Relaxed structures: TmZnAl

In TmZnAl, every Al atom was replaced by In or Sn. Each began in the structure of TmZnAl, and the atoms and the lattice relaxed within its symmetry.

TmZnAl (P63/mmc), spin-polarized, unstable to distortion according to a learned potential, relaxed in PBEsol:
{"group": "P6_3/mmc", "cell": {"a": 4.484, "c": 6.826}, "sites": [["Al", "2d", "1/3", "2/3", 0.75], ["Tm", "2a", 0, 0, 0], ["Zn", "2c", "1/3", "2/3", 0.25]]}

TmZnAl (P63/mmc), spin-polarized, unstable to distortion according to a learned potential, relaxed in r2SCAN:
{"group": "P6_3/mmc", "cell": {"a": 4.473, "c": 7.012}, "sites": [["Al", "2d", "1/3", "2/3", 0.75], ["Tm", "2a", 0, 0, 0], ["Zn", "2c", "1/3", "2/3", 0.25]]}

TmZnIn (P63/mmc), spin-polarized, unstable to distortion according to a learned potential, relaxed in r2SCAN:
{"group": "P6_3/mmc", "cell": {"a": 4.665, "c": 7.175}, "sites": [["In", "2d", "1/3", "2/3", 0.75], ["Tm", "2a", 0, 0, 0], ["Zn", "2c", "1/3", "2/3", 0.25]]}

TmZnSn (P63/mmc), spin-polarized, unstable to distortion according to a learned potential, relaxed in PBEsol:
{"group": "P6_3/mmc", "cell": {"a": 4.617, "c": 7.106}, "sites": [["Sn", "2d", "1/3", "2/3", 0.75], ["Tm", "2a", 0, 0, 0], ["Zn", "2c", "1/3", "2/3", 0.25]]}

TmZnSn (P63/mmc), spin-polarized, unstable to distortion according to a learned potential, relaxed in r2SCAN (doubtful: the cells may be in different spin or electronic states, so their differences needn't come from the stated change):
{"group": "P6_3/mmc", "cell": {"a": 4.591, "c": 7.566}, "sites": [["Sn", "2d", "1/3", "2/3", 0.75], ["Tm", "2a", 0, 0, 0], ["Zn", "2c", "1/3", "2/3", 0.25]]}

TmZnSn (P63/mmc), held on the lattice of TmZnAl, spin-polarized, relaxed in PBEsol:
{"group": "P6_3/mmc", "cell": {"a": 4.484, "c": 6.826}, "sites": [["Sn", "2d", "1/3", "2/3", 0.75], ["Tm", "2a", 0, 0, 0], ["Zn", "2c", "1/3", "2/3", 0.25]]}

TmZnSn (P63/mmc), held on the lattice of TmZnAl, spin-polarized, relaxed in r2SCAN:
{"group": "P6_3/mmc", "cell": {"a": 4.473, "c": 7.012}, "sites": [["Sn", "2d", "1/3", "2/3", 0.75], ["Tm", "2a", 0, 0, 0], ["Zn", "2c", "1/3", "2/3", 0.25]]}
